Cu2GeTeSe2 (Cmc21)

Cu2GeTeSe2 was built from Cu2GeSe3 (Cmc21) by replacing 33.3% of the Se by Te in an ordered pattern.

How was it computed?
VASP relaxed the cell in r2SCAN, with PBE PAW potentials (Cu, Ge_d, Se, Te), a 500 eV cutoff, Gaussian smearing of 0.1 eV. That geometry also served for the hybrid HSE06 (VASP). A copy was also relaxed with PBEsol (VASP).

Computing times, on virtual CPUs of a shared Intel Xeon server
Method | k-points | One run
r2SCAN (VASP) | 5×5×5 | 2.9 min on 12 CPUs
PBEsol (VASP) | 5×5×5 | 2.6 min on 4 CPUs
HSE06 (VASP) | 3×3×3 | 12 min on 16 CPUs
One run is the wall time to compute the 12-atom cell from scratch, at fixed geometry with those k-points, plus any analysis of its bands, orbitals and charges, which differs between methods.

Spin-orbit coupling is left out of the properties listed below, though the crystal holds Te. Optical values are for the mean permittivity over polarisations, from direct transitions, broadened by 0.1 eV or more, and lack excitons, local fields and phonons. They have a k-mesh of their own (8×8×8), which can leave them a few per cent off. For HSE06 they come from the transitions of r2SCAN, all moved by the difference between the direct gaps, which can jump by a few tenths of an eV where that gap changes its k-point or its bands. The onset of absorption is not the band gap. In tests on known crystals, it was typically 23% too low in PBEsol and 8% too low in r2SCAN, but 9% too high with the hybrid HSE06.

What does the calculation predict?
Property | r2SCAN | HSE06 | PBEsol
Band gap (eV) | 0.17 | 0.76 | 0.00
Formation energy (eV/atom) | −0.227 | n/a | −0.156
Volume per atom (Å³) | 23.20 | n/a | 22.73
Onset of strong absorption (10 per μm), in eV | 1.09 | 1.59 | n/a
Reflectance at 589 nm (%) | 35.6 | 37.4 | 37.9
Refractive index at 589 nm | 3.23 | 3.43 | 3.39

The r2SCAN gap is so narrow that the bands may be crossed or inverted.

What is known of its stability?
At 0 K, the machine-learned potential MACE-MPA-0 finds no imaginary vibration in a supercell of 24 atoms.

Where are the atoms?
data_Cu2GeTeSe2
_symmetry_space_group_name_H-M 'Cmc21'
_symmetry_Int_Tables_number 36
_cell_length_a 11.912
_cell_length_b 6.987
_cell_length_c 6.69
_cell_angle_alpha 90
_cell_angle_beta 90
_cell_angle_gamma 90
loop_
_atom_site_label
_atom_site_fract_x
_atom_site_fract_y
_atom_site_fract_z
Cu1 0.175 0.1581 0.4939
Ge1 0 0.3106 0.0348
Te1 0 0.678 0.1349
Se1 0.1712 0.1614 0.1327

Cu has 3 Se at 2.41 to 2.42 and 1 Te at 2.56 Å; Ge has 2 Se at 2.38 and 2 Te at 2.65 to 2.68 Å.